Monoclinic BaSrHfSnO6 from first principles

This crystal was modelled from BaSrTi2O6 (Amm2; itself made from BaTiO3 by substitution) by replacing Ti by Sn, then replacing 50% of the Sn by Hf in an ordered pattern.

How was it computed?
Structure relaxed by r2SCAN in the program VASP. Also run on that structure: the hybrid HSE06@PBE (GPAW). Relaxed separately: PBEsol (GPAW).

Computing times, on virtual CPUs of a shared server
Method | k-points | One run
r2SCAN (VASP) | 6×4×4 | not given
r2SCAN (GPAW) | 6×4×4 | 5.4 min on 8 CPUs
PBEsol (GPAW) | 6×4×4 | 3.1 min on 4 CPUs
SCAN (VASP) | 6×4×4 | not given
HSE06@PBE (GPAW) | 3×2×2 | 2.3 min on 2 CPUs
One run is the wall time to compute the 10-atom cell from scratch, at fixed geometry with those k-points, plus any analysis of its bands, orbitals and charges, which differs between methods.

A machine-learned potential finds that this structure, once disturbed, distorts and gains at least 6 meV per atom. The HSE06@PBE k-mesh misses a band edge, which was reached by a step of 0.41 eV along the r2SCAN bands.

Where are the atoms?
The crystal is monoclinic (P2/m). Its primitive cell in POSCAR format:
BaSrHfSnO6
1.0
0 0 4.1324
0.0243 -5.817 0
5.8021 0.0068 0
O Hf Sn Sr Ba
6 1 1 1 1
Direct
0 0.204 0.2045
0.5 0.464 0.964
0 0.2303 0.697
0 0.724 0.7235
0.5 0.964 0.464
0 0.6977 0.231
0 0.464 0.964
0 0.964 0.464
0.5 0.464 0.464
0.5 0.964 0.964

What is known of its stability?
At 0 K, the machine-learned potential SevenNet-0 finds it unstable, with imaginary vibration in a supercell of 80 atoms (down to 96i cm⁻¹).

What does the calculation predict?
Method | Band gap (eV) | Formation energy (eV/atom) | Volume per atom (Å³) | Harmonic-mean electron mass (m_e)
r2SCAN | 4.23 | −3.127 | 13.95 | 0.374
HSE06@PBE | 5.23 | n/a | n/a | n/a
PBEsol | 3.49 | −2.858 | 13.90 | 0.359

In r2SCAN the gap is indirect; the valence edge is mainly O p; the conduction edge is mainly Sn s and O s.